Crystal record: CrSn4C5 (P3m1)

CrSn4C5 was modelled from WSi4C5 (P3m1; itself made from SiC by substitution) by replacing Si by Sn, then replacing W by Cr.

Method
VASP relaxed the cell in r2SCAN, with PBE PAW potentials (C, Cr, Sn_d), a 520 eV cutoff, Gaussian smearing of 0.1 eV. That geometry also served for the hybrid HSE06 (VASP). A copy was also relaxed with PBEsol (VASP).

Computing times, on virtual CPUs of a shared Intel Xeon server
Method | k-points | One run
r2SCAN (VASP) | 10×10×2 | not given
PBEsol (VASP) | 10×10×2 | not given
r2SCAN+SOC (VASP) | 10×10×2 | not given
r2SCAN+rVV10 (VASP) | 10×10×2 | not given
HSE06 (VASP) | 10×10×2 | not given
PBEsol+DMFT (w2dynamics) | 12×12×2 | 6.1 min on 8 CPUs
One run is the wall time to compute the 10-atom cell from scratch, at fixed geometry with those k-points, plus any analysis of its bands, orbitals and charges, which differs between methods. HSE06 (VASP) takes its exact exchange from every second k-point along each axis. DMFT's k-points and times are for primitive cells, which can have fewer atoms, and one run covers its bands and all the iterations of its loop.

r2SCAN tends to overstate a metal's moments. The formation energy's elemental references include diamond-cubic C. Optical values are for the mean permittivity over polarisations, from direct transitions, broadened by 0.1 eV or more, and lack excitons, local fields and phonons. They have a k-mesh of their own (14×14×4), which can leave them a few per cent off. HSE06 tends to make a metal's bands too wide and its moments too large, so a GGA is often nearer to measurement. The spins were started parallel, and another order may lie lower.

Structure
The crystal is trigonal (P3m1). Its primitive cell in fractional coordinates:
a, b, c = 3.508, 3.508, 14.232 Å; α, β, γ = 90°, 90°, 120°
C 0 0 0.9497
C 0.6667 0.3333 0.3658
C 0.3333 0.6667 0.1555
C 0 0 0.5379
C 0.3333 0.6667 0.7433
Sn 0 0 0.7961
Sn 0.3333 0.6667 0.0025
Sn 0.6667 0.3333 0.2098
Sn 0.3333 0.6667 0.5891
Cr 0 0 0.4004

Stability
At 0 K, the machine-learned potential PET-OMat-S finds no imaginary vibration in a supercell of 40 atoms. In r2SCAN it is unstable against its elements.

Properties
Formation energy (eV/atom): r2SCAN gives 0.720, PBEsol gives 0.811
Spin moment per atom (μB): r2SCAN gives 0.20, HSE06 gives 0.20, PBEsol gives 0.20
Volume per atom (Å³): r2SCAN gives 15.17, PBEsol gives 14.89
Reflectance at 589 nm (%): r2SCAN gives 29.7, PBEsol gives 34.3

It has no band gap in r2SCAN, and the states at the Fermi level are mainly Cr d and C p. It has none in HSE06 either. Dynamical mean-field theory (PBEsol+DMFT in w2dynamics; U = 4.5 eV and J = 0.7 eV on Cr d) describes the paramagnet at 600 K. Such results depend on U and J. The paramagnet is a bad metal, in which d electrons of Cr scatter too strongly to form quasiparticles, so it has no mass enhancement. It has unscreened d moments of up to 2.1 μB.